Crystal record: ZrSn2S5Se (Cm)

The starting structure is that of SnS2 (P-3m1), with 1/6 of the S replaced by Se and 1/3 of the Sn replaced by Zr in one ordered arrangement.

The geometry is from r2SCAN+rVV10 (our DFT code, 500 eV cutoff) under symmetry constraints. Single-point runs followed with the hybrid HSE06 (our DFT code) and the hybrid DSH (our DFT code). Values from rVV10 (our DFT code) follow a separate relaxation.

Computing times, on virtual CPUs of a shared AMD EPYC server
Method | k-points | One run
r2SCAN+rVV10 (our DFT code) | 9×9×4 | 2.7 min on 1 CPU
rVV10 (our DFT code) | 9×9×4 | 2 min on 1 CPU
r2SCAN (our DFT code) | 9×9×4 | 2.1 min on 1 CPU
SCAN+rVV10 (VASP) | 9×9×4 | not given
DSH (our DFT code) | 5×5×2 | 60 s on 2 CPUs
HSE06 (our DFT code) | 9×9×4 | 79 s on 8 CPUs
One run is the wall time to compute the 9-atom cell from scratch, at fixed geometry with those k-points, plus any analysis of its bands, orbitals and charges, which differs between methods. One run of DSH (our DFT code) leaves out the run for its permittivity.

The formation energy's elemental references include the S8 molecule. DSH is the doubly screened hybrid on PBE, with full exact exchange at short range, a share 1/ε∞ at long range, and a range that follows from the valence electrons' density. By the cell's electronic permittivity in r2SCAN, 1/ε∞ is 12.8%.

Property | Method and value
Band gap (eV) | r2SCAN+rVV10 gives 0.72, HSE06 gives 1.21, rVV10 gives 0.22, DSH gives 1.49
Formation energy (eV/atom) | r2SCAN+rVV10 gives −0.937, rVV10 gives −0.801
Volume per atom (Å³) | r2SCAN+rVV10 gives 23.77, rVV10 gives 24.30
Bulk modulus (GPa) | rVV10 gives 34
Harmonic-mean electron mass (m_e) | r2SCAN+rVV10 gives 0.863, HSE06 gives 0.790
Shear modulus (GPa) | rVV10 gives 18

In r2SCAN+rVV10 the gap is indirect; the valence edge is mainly Se p and S p; the conduction edge is mainly S p, Zr d and Sn s.

At 0 K, r2SCAN+rVV10 finds no imaginary vibration at the zone centre.

The crystal is monoclinic, Cm (No. 8), with a = 13.641 Å, b = 3.682 Å, c = 8.833 Å, β = 105.4°. Its sites are S 2a (0.3591, 0, 0.969), 2a (0.3051, 0, 0.362), 2a (0.0334, 0, 0.311), 2a (0.9688, 0, 0.702), 2a (0.6994, 0, 0.633); Se 2a (0.6390, 0, 0.019); Zr 2a (0.9910, 0, 0.010); Sn 2a (0.6692, 0, 0.330), 2a (0.3351, 0, 0.662). Zr has 4 S at 2.53 to 2.65 and 2 Se at 2.72 Å.